Mo6Mn6P7 (P-6)

The starting structure is Materials Project mp-1210673.

VASP relaxed the atoms and the lattice in PBE, with PBE PAW potentials (P, Mn_pv, Mo_pv), a 520 eV cutoff, Gaussian smearing of 0.1 eV and 3×3×8 k-points along the computed cell's own vectors. The spins are collinear and spin–orbit coupling is left out, so no moment has an orbital part. An atom's moment is the part within a sphere round it, so the atoms' moments needn't add up to the cell's. In a test, such moments on V to Ni lay typically 0.2 to 0.4 μB from measured ordered moments. In a test, a search of spin orders like the one below ended with antiparallel spins for three in four known antiferromagnets, and with parallel ones for seven in eight ferromagnets.

Computing times, on virtual CPUs of a shared Intel Xeon server
Method | k-points | Work | Runs | Total CPU time
PBE (VASP) | 3×3×8 | 1 cell of 19 atoms, relaxed | 6 | 2.3 h
A total includes any relaxation, mostly from another method's geometry, and further runs for band edges, spin states, other properties or references, whose cells and meshes can differ.

The PBE formation energy is against the pure elements, each relaxed by the same method, and has no fitted corrections. In a test on known compounds, such values lay typically 0.05 eV per atom from measured enthalpies, and over 0.18 in one case of ten. It doesn't show whether the crystal is stable against other compounds.

The crystal is hexagonal, P-6 (No. 174), with a = 9.362 Å, c = 3.307 Å. These and the sites are of the conventional cell, and the computed one has 19 atoms.

Element | Site | Position | Spin moment in PBE (μB)
P | 3j | 0.4309, 0.1493, 0 | −0.02
P | 3k | 0.2805, 0.4396, 1/2 | −0.01
P | 1a | 0, 0, 0 | −0.10
Mn | 3k | 0.2007, 0.0116, 1/2 | 2.85
Mn | 3j | 0.2427, 0.2586, 0 | 1.55
Mo | 3j | 0.1316, 0.5091, 0 | −0.08
Mo | 3k | 0.6362, 0.1426, 1/2 | −0.11

Net spin moment of the 19-atom cell: PBE gives 12.64 μB
Formation energy: PBE gives −0.513 eV/atom
Volume: PBE gives 13.21 Å³ per atom

In PBE the state given has parallel spins, and no gap or one of under 0.1 eV. Its spins started with sizes of 4 μB on Mn. The crystal was first relaxed from a start with parallel spins, and two other patterns of signs were then tried at that geometry. The first state is the one given. The nearest other had antiparallel spins that don't cancel, with a net moment of 9.44 μB for this cell, and lay 29 meV per atom of Mn above it. An order that wasn't tried may lie lower. The relaxation kept the symmetry of the atoms and their starting spins. Any distortions of under 0.02 Å were then averaged out.